Relaxed structures: Ba2HfZrO6

In Ba2HfZrO6, one Ba atom in 8 was replaced by K, Sr or Cs. All runs used one cell of 40 atoms, in which the atoms and the lattice relaxed.

K substituting for Ba in Ba2HfZrO6 (Fm-3m), 1 in 8, relaxed in PBE (VASP):
{"group": "P-43m", "cell": {"a": 8.432}, "sites": [["Ba", "1b", 0.5, 0.5, 0.5], ["Ba", "3c", 0, 0.5, 0.5], ["Ba", "3d", 0, 0, 0.5], ["Hf", "4e", 0.249, 0.249, 0.249], ["K", "1a", 0, 0, 0], ["O", "12i", 0.0013, 0.254, 0.254], ["O", "12i", 0.2507, 0.2507, 0.4989], ["Zr", "4e", 0.2485, 0.2485, 0.7515]]}

Sr substituting for Ba in Ba2HfZrO6 (Fm-3m), 1 in 8, relaxed in PBE (VASP):
{"group": "P-43m", "cell": {"a": 8.422}, "sites": [["Ba", "1b", 0.5, 0.5, 0.5], ["Ba", "3c", 0, 0.5, 0.5], ["Ba", "3d", 0, 0, 0.5], ["Hf", "4e", 0.2492, 0.2492, 0.2492], ["O", "12i", 0.0011, 0.2477, 0.2477], ["O", "12i", 0.2491, 0.2491, 0.4988], ["Sr", "1a", 0, 0, 0], ["Zr", "4e", 0.2491, 0.2491, 0.7509]]}

Cs substituting for Ba in Ba2HfZrO6 (Fm-3m), 1 in 8, relaxed in PBE (VASP):
{"group": "P-43m", "cell": {"a": 8.454}, "sites": [["Ba", "1b", 0.5, 0.5, 0.5], ["Ba", "3c", 0, 0.5, 0.5], ["Ba", "3d", 0, 0, 0.5], ["Cs", "1a", 0, 0, 0], ["Hf", "4e", 0.2501, 0.2501, 0.2501], ["O", "12i", 0.0014, 0.2574, 0.2574], ["O", "12i", 0.252, 0.252, 0.4989], ["Zr", "4e", 0.2497, 0.2497, 0.7503]]}
